Relaxed structures: CdTi2SnO6

In CdTi2SnO6, every Ti atom was replaced by V or Co. Each began in the structure of CdTi2SnO6, and the atoms and the lattice relaxed within its symmetry.

CdCo2SnO6 (R3), held on the lattice of CdTi2SnO6, spin-polarized, relaxed in PBEsol (Quantum ESPRESSO):
{"group": "R3", "cell": {"a": 5.263, "c": 15.389}, "sites": [["Cd", "3a", 0, 0, 0.5701], ["Co", "3a", 0, 0, 0.1695], ["Co", "3a", 0, 0, 0.835], ["O", "9b", 0.0024, 0.6628, 0.7737], ["O", "9b", 0.093, 0.3667, 0.9149], ["Sn", "3a", 0, 0, 0.3594]]}
